Relaxed structures: SiO2

Films of SiO2 with (001) faces were cut to different thicknesses. Each has the bulk's composition, and bare surfaces. The in-plane lattice was held at the bulk's, and all atoms relaxed.

SiO2 (P21/c), relaxed in r2SCAN:
{"group": "P2_1/c", "cell": {"a": 8.522, "b": 4.939, "c": 9.801, "beta": 124.08}, "sites": [["O", "4e", 0.0569, 0.2037, 0.2679], ["O", "4e", 0.199, 0.6608, 0.6711], ["O", "4e", 0.2958, 0.6641, 0.9755], ["O", "4e", 0.4717, 0.0213, 0.779], ["Si", "4e", 0.1241, 0.6073, 0.7876], ["Si", "4e", 0.374, 0.7405, 0.1629]]}

SiO2 (P21/c), relaxed in PBEsol:
{"group": "P2_1/c", "cell": {"a": 8.635, "b": 5.01, "c": 9.924, "beta": 124.3}, "sites": [["O", "4e", 0.0525, 0.1826, 0.2663], ["O", "4e", 0.2006, 0.6719, 0.6756], ["O", "4e", 0.2945, 0.6719, 0.9776], ["O", "4e", 0.4772, 0.0163, 0.7789], ["Si", "4e", 0.124, 0.6234, 0.7896], ["Si", "4e", 0.3741, 0.7423, 0.1648]]}

SiO2 (P21/c), relaxed in r2SCAN+D3(BJ)-ATM:
{"group": "P2_1/c", "cell": {"a": 8.411, "b": 4.85, "c": 9.625, "beta": 123.61}, "sites": [["O", "4e", 0.0623, 0.2371, 0.2657], ["O", "4e", 0.195, 0.65, 0.6642], ["O", "4e", 0.2985, 0.6421, 0.9744], ["O", "4e", 0.4713, 0.0196, 0.7865], ["Si", "4e", 0.1241, 0.5826, 0.7856], ["Si", "4e", 0.3736, 0.7387, 0.1609]]}

The (001) surface of SiO2 (P21/c), 4.1 Å film, relaxed in r2SCAN:
12
Lattice="8.5237 0 0 0 4.9385 0 0 0 16.7278" pbc="T T F"
O 5.014 1.606 7.193
O 0.752 4.065 7.193
O 7.424 0.796 8.358
Si 3.851 1.388 8.364
Si 6.178 1.814 8.364
O 2.605 2.406 8.37
O 6.867 3.266 8.37
Si 1.916 3.857 8.364
Si 8.113 4.283 8.364
O 3.162 4.875 8.358
O 5.016 1.596 9.534
O 0.754 4.075 9.534

The (001) surface of SiO2 (P21/c), 4.1 Å film, relaxed in PBEsol:
12
Lattice="8.6324 0 0 0 5.0086 0 0 0 16.7278" pbc="T T F"
O 5.076 1.644 7.185
O 0.759 4.107 7.185
O 3.136 0.048 8.339
O 7.452 0.695 8.339
Si 3.901 1.469 8.364
Si 6.256 1.779 8.364
O 2.705 2.552 8.388
O 7.021 3.199 8.388
Si 1.94 3.973 8.364
Si 8.218 4.283 8.364
O 5.081 1.603 9.543
O 0.765 4.149 9.543

The (001) surface of SiO2 (P21/c), 4.1 Å film, relaxed in r2SCAN+D3(BJ)-ATM:
12
Lattice="8.4072 0 0 0 4.8368 0 0 0 16.7278" pbc="T T F"
O 4.948 1.563 7.193
O 0.744 3.992 7.193
O 7.409 0.929 8.37
Si 3.802 1.281 8.364
Si 6.09 1.855 8.364
O 2.483 2.207 8.358
O 6.686 3.348 8.358
Si 1.887 3.699 8.364
Si 8.005 4.273 8.364
O 3.206 4.625 8.37
O 4.944 1.573 9.535
O 0.741 3.981 9.535

The (001) surface of SiO2 (P21/c), 12.3 Å film, relaxed in r2SCAN:
36
Lattice="8.5237 0 0 0 4.9385 0 0 0 24.9175" pbc="T T F"
O 6.141 0.414 6.796
O 8.452 4.209 7.772
Si 6.85 4.347 7.899
Si 5.63 1.393 8.033
O 6.186 2.889 7.955
O 4.04 1.431 8.217
O 1.61 2.316 8.513
Si 0.957 3.725 8.927
O 6.38 0.412 9.142
Si 2.728 1.342 9.142
O 2.152 4.779 9.149
O 0.084 3.519 10.265
O 3.073 1.806 10.654
Si 8.112 3.815 11.761
O 6.552 3.433 11.887
O 4.492 0.086 12.034
O 8.34 0.432 12.126
Si 3.517 1.356 12.147
O 0.438 2.901 12.792
Si 5.261 3.825 12.771
O 4.287 2.556 12.884
O 2.226 0.964 13.03
Si 0.667 1.346 13.156
O 5.706 4.275 14.263
O 0.171 1.05 14.653
O 6.627 2.309 15.769
O 2.399 2.881 15.776
Si 6.051 3.811 15.775
Si 7.821 1.256 15.99
O 7.169 4.785 16.404
O 4.738 3.901 16.7
Si 3.149 3.863 16.884
O 2.593 0.42 16.962
Si 1.929 1.878 17.019
O 0.327 1.74 17.146
O 2.638 2.884 18.122

The (001) surface of SiO2 (P21/c), 12.3 Å film, relaxed in PBEsol:
36
Lattice="8.6324 0 0 0 5.0086 0 0 0 24.9175" pbc="T T F"
O 6.176 0.342 6.787
O 8.5 4.229 7.769
O 6.253 2.849 7.949
Si 6.885 4.337 7.903
Si 5.676 1.344 8.025
O 4.075 1.413 8.195
O 1.695 2.459 8.498
Si 0.944 3.824 8.924
O 6.404 0.343 9.147
Si 2.753 1.41 9.13
O 2.074 4.955 9.135
O 0.09 3.564 10.275
O 3.143 1.844 10.648
Si 8.216 3.912 11.767
O 6.633 3.597 11.867
O 4.449 0.032 12.056
O 8.507 0.464 12.097
Si 3.57 1.381 12.149
O 0.384 2.968 12.82
Si 5.32 3.886 12.769
O 4.441 2.536 12.862
O 2.257 1.093 13.051
Si 0.675 1.408 13.151
O 5.747 4.348 14.27
O 0.168 1.06 14.642
O 6.816 2.45 15.782
O 2.486 2.847 15.771
Si 6.137 3.915 15.787
Si 7.947 1.32 15.993
O 7.196 4.963 16.419
O 4.816 3.917 16.722
Si 3.215 3.849 16.893
O 2.638 0.345 16.968
Si 2.006 1.832 17.015
O 0.391 1.725 17.149
O 2.715 2.846 18.131

The (001) surface of SiO2 (P21/c), 12.3 Å film, relaxed in r2SCAN+D3(BJ)-ATM:
36
Lattice="8.4072 0 0 0 4.8368 0 0 0 24.9175" pbc="T T F"
O 6.148 0.561 6.784
O 0.017 4.146 7.749
Si 6.84 4.389 7.887
Si 5.59 1.489 8.036
O 6.056 3.002 7.967
O 4.004 1.427 8.223
O 1.518 2.12 8.521
Si 0.974 3.576 8.925
O 6.402 0.556 9.137
Si 2.711 1.239 9.152
O 2.246 4.535 9.168
O 0.059 3.439 10.24
O 3.007 1.744 10.66
Si 7.997 3.673 11.754
O 6.464 3.202 11.909
O 4.515 0.079 11.989
Si 3.462 1.278 12.142
O 8.143 0.391 12.157
O 0.516 2.81 12.76
Si 5.197 3.696 12.775
O 4.144 2.498 12.929
O 2.194 0.783 13.008
Si 0.662 1.254 13.164
O 5.651 4.163 14.258
O 0.192 1.021 14.677
O 6.413 2.116 15.75
O 2.256 2.974 15.781
Si 5.947 3.658 15.766
Si 7.684 1.158 15.992
O 7.141 4.539 16.396
O 4.655 3.845 16.695
Si 3.069 3.908 16.881
O 2.602 0.584 16.951
Si 1.818 1.971 17.03
O 0.235 1.728 17.168
O 2.511 2.979 18.134
